Computed properties of Tl2MnSiSe4 (I-42m)

The starting structure is a calculated one, made by putting other elements into a structure from the Materials Project or the Crystallography Open Database and relaxing it with the learned potential PET-OMat.

Method
The geometry is from HSE06 (our DFT code, 420 eV cutoff) under symmetry constraints. Values from r2SCAN (our DFT code) follow a separate relaxation.

Computing times, on virtual CPUs of a shared AMD EPYC server
Method | k-points | One run
HSE06 (our DFT code) | 5×5×5 | 1.8 min on 8 CPUs
HSE06 (VASP) | 3×3×3 | not given
r2SCAN (our DFT code) | 5×5×5 | 1.9 min on 1 CPU
r2SCAN+rVV10 (our DFT code) | 5×5×5 | 72 s on 1 CPU
HISS (our DFT code) | 3×3×3 | 1.9 min on 2 CPUs
PBEsol+DMFT (w2dynamics) | 6×6×6 | not given
One run is the wall time to compute the 8-atom cell from scratch, at fixed geometry with those k-points, plus any analysis of its bands, orbitals and charges, which differs between methods. Semilocal runs correct the energies, forces and stresses of HSE06 (VASP) for a coarse k-mesh, and a single run's time leaves them out. DMFT's k-points and times are for primitive cells, which can have fewer atoms, and one run covers its bands and all the iterations of its loop.

Spin-orbit coupling is left out of the properties listed below, though the crystal holds Tl. The formation energy's elemental references include antiferromagnetic fcc Mn. Bulk Tl2MnSiSe4 was computed with parallel spins. At its relaxed geometry under PBEsol, the lower of two antiparallel starts ends about 30 meV per magnetic atom lower, so the moment, gap and stability given are not the ground state's.

Structure
The crystal is tetragonal (I-42m). Its primitive cell in POSCAR format:
Tl2MnSiSe4
1.0
-4.0723 4.0723 3.2811
4.0723 -4.0723 3.2811
4.0723 4.0723 -3.2811
Si Mn Se Tl
1 1 4 2
Direct
0.5 0.5 0
0 0 0
0.872 0.872 0.3132
0.4412 0.128 0
0.5588 0.5588 0.6868
0.128 0.4412 0
0 0.5 0.5
0.5 0 0.5

Properties
Property | Method and value
Band gap (eV) | HSE06 gives 1.10, r2SCAN gives 0.68
Formation energy (eV/atom) | HSE06 gives −0.662, r2SCAN gives −0.662
Spin moment per atom (μB) | HSE06 gives 0.62, r2SCAN gives 0.62
Volume per atom (Å³) | HSE06 gives 27.21, r2SCAN gives 26.82

In HSE06 the valence edge is mainly Se p and Tl s. PBEsol in our DFT code disagrees on the band gap, giving 0.00 eV. PBEsol+SOC in the program VASP disagrees on the band gap, giving 0.08 eV. Dynamical mean-field theory (PBEsol+DMFT in w2dynamics; U = 6 eV and J = 0.76 eV on Mn d; a static U of 3 eV on Se p) describes the paramagnet at 600 K. Such results depend on U and J, and a gap is typically 0.6 eV off. The paramagnet is an insulator, whose states are 16% Mn d just below the gap and 0% just above. It has a gap of about 1.1 eV and unscreened d moments of up to 4.8 μB.

Stability
At 0 K, PBEsol in our DFT code finds no imaginary vibration at the zone centre, though the machine-learned potential PET-OMat-S finds a vibration that is very soft or unstable.